Magnetic moments of Tm5Fe9P7 (Amm2)

The starting structure is that of Hf5Pd9P7 (Amm2), with Hf replaced by Tm, and Pd replaced by Fe.

VASP relaxed the atoms and the lattice in PBE, with PBE PAW potentials (P, Fe_pv, Tm_3), a 520 eV cutoff, Gaussian smearing of 0.1 eV and 7×4×4 k-points along the computed cell's own vectors. The spins are collinear and spin–orbit coupling is left out, so no moment has an orbital part. An atom's moment is the part within a sphere round it, so the atoms' moments needn't add up to the cell's. In a test, such moments on V to Ni lay typically 0.2 to 0.4 μB from measured ordered moments. In a test, a search of spin orders like the one below ended with antiparallel spins for three in four known antiferromagnets, and with parallel ones for seven in eight ferromagnets.

Computing times, on virtual CPUs of a shared Intel Xeon server
Method | k-points | Work | Runs | Total CPU time
PBE (VASP) | 7×4×4 | 1 cell of 21 atoms, relaxed | 5 | 43 h
A total includes any relaxation, mostly from another method's geometry, and further runs for band edges, spin states, other properties or references, whose cells and meshes can differ.

The 4f electrons of Tm are frozen in the core, as in Tm³⁺, so no computed moment includes theirs. By Hund's rules the free ion has 7 μB, from spin and orbit together, and a crystal's field can lower that. The PBE formation energy is against the pure elements, each relaxed by the same method, and has no fitted corrections. In a test on known compounds, such values lay typically 0.05 eV per atom from measured enthalpies, and over 0.18 in one case of ten. It doesn't show whether the crystal is stable against other compounds.

Property | Method and value
Net spin moment of the 21-atom cell, without the 4f electrons of Tm | PBE gives 1.94 μB
Formation energy | PBE gives −0.725 eV/atom
Volume | PBE gives 14.19 Å³ per atom

In PBE the state given has antiparallel spins that don't cancel, and no gap or one of under 0.1 eV. Its spins started with sizes of 3 μB on Fe. The crystal was first relaxed from a start with parallel spins, and two other patterns of signs were then tried at that geometry. The first state is the one given. The nearest other had antiparallel spins that cancel, and lay 12 meV per atom of Fe above it. An order that wasn't tried may lie lower. The relaxation kept the symmetry of the atoms and their starting spins. Any distortions of under 0.02 Å were then averaged out.

The crystal is orthorhombic (Amm2). Its 21-atom cell in POSCAR format:
Tm5Fe9P7
1.0
-3.732 0 0
0 0 -6.3638
0 -12.5434 -3.1819
P Fe Tm
7 9 5
Direct
0.5 0.0563 0.7091
0.5 0.7654 0.2909
0.5 0.538 0.8338
0.5 0.3718 0.1662
0 0.5405 0.5842
0 0.1247 0.4158
0 0.9185 0
0.5 0.8573 0.8914
0.5 0.4386 0.6741
0 0.7773 0.3869
0 0.1643 0.6131
0.5 0.1617 0
0 0.4607 0.2585
0 0.7191 0.7415
0.5 0.1127 0.3259
0.5 0.7486 0.1086
0.5 0.4097 0.4565
0.5 0.8662 0.5435
0 0.507 0
0 0.2249 0.8184
0 0.0433 0.1816

Spin moments in μB, without the 4f electrons of Tm, in the same order of atoms:
PBE: 0.00 0.00 0.00 0.00 0.00 0.00 0.02 −1.44 −0.24 0.28 0.28 1.47 1.75 1.75 −0.24 −1.44 −0.06 −0.06 0.00 −0.03 −0.03